Computed properties of Ga2B3N2P3 (Cm)

This crystal was derived from Al2B3N2P3 (Cm; itself made from BP by substitution) by replacing Al by Ga.

How was it computed?
VASP relaxed the cell in LDA, with PBE PAW potentials (B, N, P, Ga_d), a 520 eV cutoff, Gaussian smearing of 0.1 eV. A copy was also relaxed with the machine-learned potential MACE-MPA-0.

Computing times, on virtual CPUs of a shared server
Method | k-points | One run
LDA (VASP) | 11×8×11 | 3.5 min on 8 CPUs
MACE-MPA-0 | n/a | under 1 s on 1 CPU
One run is the wall time to compute the 10-atom cell from scratch, at fixed geometry with those k-points, plus any analysis of its bands, orbitals and charges, which differs between methods.

A machine-learned potential finds that this structure, once disturbed, distorts and gains at least 92 meV per atom. The density of states is a broadened average over interpolated bands, and can be 20% or more from the value at the Fermi level itself. The formation energy's elemental references include orthorhombic P.

What does the calculation predict?
Property | LDA | MACE-MPA-0
Formation energy (eV/atom) | −0.307 | −0.176
Volume per atom (Å³) | 11.82 | 12.56
Bulk modulus (GPa) | n/a | 73
Density of states within 0.4 eV of E_F (states/eV per atom) | 0.15 | n/a

It has no band gap in LDA.

What is known of its stability?
At 0 K, MACE-MPA-0 finds it unstable, with imaginary vibration in a supercell of 80 atoms (down to 74i cm⁻¹).

Where are the atoms?
The crystal is monoclinic, Cm (No. 8), with a = 18.815 Å, b = 3.021 Å, c = 4.247 Å, β = 101.7°. Its sites are B 2a (0.4083, 0, 0.386), 2a (0.8331, 0, 0.904), 2a (0.5435, 0, 0.491); N 2a (0.4795, 0, 0.643), 2a (0.9015, 0, 0.180); Ga 2a (0.9823, 0, 0.942), 2a (0.2106, 0, 0.321); P 2a (0.3288, 0, 0.618), 2a (0.7268, 0, 0.912), 2a (0.0856, 0, 0.353).